Relaxed structures: AgCuCdGeSe4

In AgCuCdGeSe4, a fraction x of the Ge atoms was replaced by Sn. Every composition used one cell of 16 atoms with 2 of these sites, and the atoms and the lattice relaxed.

AgCuCdGeSe4 (C2), relaxed in PBEsol (VASP):
{"group": "C2", "cell": {"a": 8.274, "b": 11.286, "c": 5.852, "beta": 134.98}, "sites": [["Ag", "2a", 0, 0.0001, 0], ["Cd", "2b", 0, 0.2501, 0.5], ["Cu", "2a", 0, 0.4999, 0], ["Ge", "2b", 0, 0.7499, 0.5], ["Se", "4c", 0.216, 0.6204, 0.9623], ["Se", "4c", 0.246, 0.8797, 0.5299]]}

AgCuCdGeSe4 (C2), relaxed in r2SCAN (VASP):
{"group": "C2", "cell": {"a": 8.33, "b": 11.388, "c": 5.89, "beta": 134.99}, "sites": [["Ag", "2a", 0, 0.0004, 0], ["Cd", "2b", 0, 0.2502, 0.5], ["Cu", "2a", 0, 0.4996, 0], ["Ge", "2b", 0, 0.7498, 0.5], ["Se", "4c", 0.2126, 0.6224, 0.9579], ["Se", "4c", 0.2445, 0.8775, 0.5317]]}

Ag2Cu2Cd2SnGeSe8 (C2), relaxed in r2SCAN (VASP):
{"group": "C2", "cell": {"a": 8.397, "b": 11.551, "c": 8.398, "beta": 90.04}, "sites": [["Ag", "4c", 0.243, 0.7502, 0.7544], ["Cd", "2a", 0, 0.9999, 0], ["Cd", "2b", 0, 0.4995, 0.5], ["Cu", "4c", 0.2496, 0.2499, 0.758], ["Ge", "2a", 0, 0.501, 0], ["Se", "4c", 0.0134, 0.1336, 0.7424], ["Se", "4c", 0.0188, 0.6269, 0.2291], ["Se", "4c", 0.2294, 0.3756, 0.9853], ["Se", "4c", 0.2417, 0.864, 0.4822], ["Sn", "2b", 0, 0.9992, 0.5]]}

AgCuCdSnSe4 (C2), relaxed in PBEsol (VASP):
{"group": "C2", "cell": {"a": 8.401, "b": 11.6, "c": 5.942, "beta": 134.97}, "sites": [["Ag", "2a", 0, 0.0001, 0], ["Cd", "2b", 0, 0.25, 0.5], ["Cu", "2a", 0, 0.4999, 0], ["Se", "4c", 0.2293, 0.6151, 0.9892], ["Se", "4c", 0.2403, 0.3849, 0.4697], ["Sn", "2b", 0, 0.7499, 0.5]]}
